Monoclinic SnPb3HgSe5 from first principles

SnPb3HgSe5 was built from Sn4HgSe5 (C2/m) by replacing 75% of the Sn by Pb in an ordered pattern.

Structure relaxed by r2SCAN in the program VASP. Also run on that structure: the hybrid HSE06 (VASP). Relaxed separately: PBEsol (VASP).

Computing times, on virtual CPUs of a shared Intel Xeon server
Method | k-points | One run
r2SCAN (VASP) | 7×7×7 | not given
r2SCAN (GPAW) | 7×7×7 | 42 min on 8 CPUs
PBEsol (VASP) | 7×7×7 | not given
HSE06 (VASP) | 4×4×4 | not given
One run is the wall time to compute the 10-atom cell from scratch, at fixed geometry with those k-points, plus any analysis of its bands, orbitals and charges, which differs between methods.

A machine-learned potential finds that this structure, once disturbed, distorts and gains at least 9 meV per atom. Spin-orbit coupling is left out of the properties listed below, though the crystal holds Hg and Pb.

The crystal is monoclinic (Cm). Its primitive cell in fractional coordinates:
a, b, c = 4.255, 7.428, 9.835 Å; α, β, γ = 73.47°, 102.49°, 106.64°
Se 0.0036 0.4956 0.5116
Se 0.7971 0.8941 0.7001
Se 0.2202 0.1177 0.3226
Se 0.598 0.2714 0.9246
Se 0.4142 0.7337 0.0948
Pb 0.7986 0.4054 0.1919
Pb 0.1948 0.5916 0.798
Pb 0.5955 0.7997 0.3912
Sn 0.3946 0.1949 0.5942
Hg 0.9834 0.9958 0.971

Sn has 6 Se at 2.79 to 3.34 Å; Hg has 5 Se at 2.86 to 2.89 Å; Pb has 6 Se at 2.94 to 3.28 Å.

At 0 K, the machine-learned potential MACE-MPA-0 finds it unstable, with imaginary vibration at the zone centre (down to 29i cm⁻¹).

Property | r2SCAN | HSE06 | PBEsol
Band gap (eV) | 0.35 | 0.61 | 0.00
Formation energy (eV/atom) | −0.501 | n/a | −0.418
Volume per atom (Å³) | 28.24 | n/a | 27.03
Harmonic-mean hole mass (m_e) | 0.28 | n/a | n/a

In r2SCAN the gap is indirect.